Computed properties of Ca2TiBiSe6 (R-3)

Ca2TiBiSe6 was built from Sr2TiBiO6 (R-3) by replacing O by Se, then replacing Sr by Ca.

How was it computed?
The geometry is from r2SCAN (VASP, 520 eV cutoff) under symmetry constraints. Single-point runs followed with the hybrid HSE06 (VASP). Values from PBEsol (GPAW) follow a separate relaxation.

Computing times, on virtual CPUs of a shared Intel Xeon server
Method | k-points | One run
r2SCAN (VASP) | 6×6×6 | not given
r2SCAN (GPAW) | 6×6×6 | 5.7 min on 8 CPUs
PBEsol (GPAW) | 6×6×6 | 3.3 min on 4 CPUs
r2SCAN-L (VASP) | 6×6×6 | not given
HSE06 (VASP) | 6×6×6 | not given
One run is the wall time to compute the 10-atom cell from scratch, at fixed geometry with those k-points, plus any analysis of its bands, orbitals and charges, which differs between methods. HSE06 (VASP) takes its exact exchange from every second k-point along each axis.

A machine-learned potential finds that this structure, once disturbed, distorts and gains at least 37 meV per atom. HSE06 tends to make a metal's bands too wide and its moments too large, so a GGA is often nearer to measurement. The density of states is a broadened average over interpolated bands, and can be 20% or more from the value at the Fermi level itself. A review of the runs doubts the density of states, as the average over energy may be far from the value at the Fermi level itself, and can even change the other way.

Where are the atoms?
The crystal is trigonal (R-3). Its primitive cell in JSON:
{"lattice_angstrom": [[3.6393, 2.1012, 5.9446], [-3.6393, 2.1012, 5.9446], [0.0, -4.2023, 5.9446]], "species": ["Se", "Se", "Se", "Se", "Se", "Se", "Ti", "Ca", "Ca", "Bi"], "fractional": [[0.2726, 0.6065, 0.859], [0.7274, 0.3935, 0.141], [0.859, 0.2726, 0.6065], [0.141, 0.7274, 0.3935], [0.6065, 0.859, 0.2726], [0.3935, 0.141, 0.7274], [0.5, 0.5, 0.5], [0.3026, 0.3026, 0.3026], [0.6974, 0.6974, 0.6974], [0.0, 0.0, 0.0]]}

What does the calculation predict?
Formation energy (eV/atom): r2SCAN gives −1.225, PBEsol gives −1.053
Volume per atom (Å³): r2SCAN gives 27.27, PBEsol gives 26.43
Density of states at E_F (states/eV per atom): r2SCAN gives 0.60, HSE06 gives 0.48, PBEsol gives 0.58

It has no band gap in r2SCAN, and the states at the Fermi level are mainly Se p. It has none in HSE06 either.

What is known of its stability?
At 0 K, the machine-learned potential PET-OMat-S finds it unstable, with imaginary vibration at the zone centre (down to 41i cm⁻¹).